Relaxed structures: MoCo3

Biaxial strain was applied to MoCo3 in the (0001) plane. Positive strain is tensile. The atoms and the rest of the lattice relaxed, so that the only stress is the imposed one.

MoCo3 (P63/mmc), -0.5% biaxial strain in the (0001) plane, spin-polarized, relaxed in PBEsol:
{"group": "P6_3/mmc", "cell": {"a": 5.014, "c": 4.042}, "sites": [["Co", "6h", 0.1619, 0.3237, 0.75], ["Mo", "2c", "1/3", "2/3", 0.25]]}

MoCo3 (P63/mmc), +0.5% biaxial strain in the (0001) plane, spin-polarized, relaxed in PBEsol:
{"group": "P6_3/mmc", "cell": {"a": 5.065, "c": 4.017}, "sites": [["Co", "6h", 0.1618, 0.3236, 0.75], ["Mo", "2c", "1/3", "2/3", 0.25]]}

MoCo3 (P63/mmc), +1% biaxial strain in the (0001) plane, spin-polarized, relaxed in PBEsol:
{"group": "P6_3/mmc", "cell": {"a": 5.09, "c": 4.005}, "sites": [["Co", "6h", 0.1618, 0.3235, 0.75], ["Mo", "2c", "1/3", "2/3", 0.25]]}

MoCo3 (P63/mmc), +1% biaxial strain in the (0001) plane, other dimensions held, spin-polarized, relaxed in PBEsol:
{"group": "P6_3/mmc", "cell": {"a": 5.09, "c": 4.029}, "sites": [["Co", "6h", 0.1618, 0.3237, 0.75], ["Mo", "2c", "1/3", "2/3", 0.25]]}
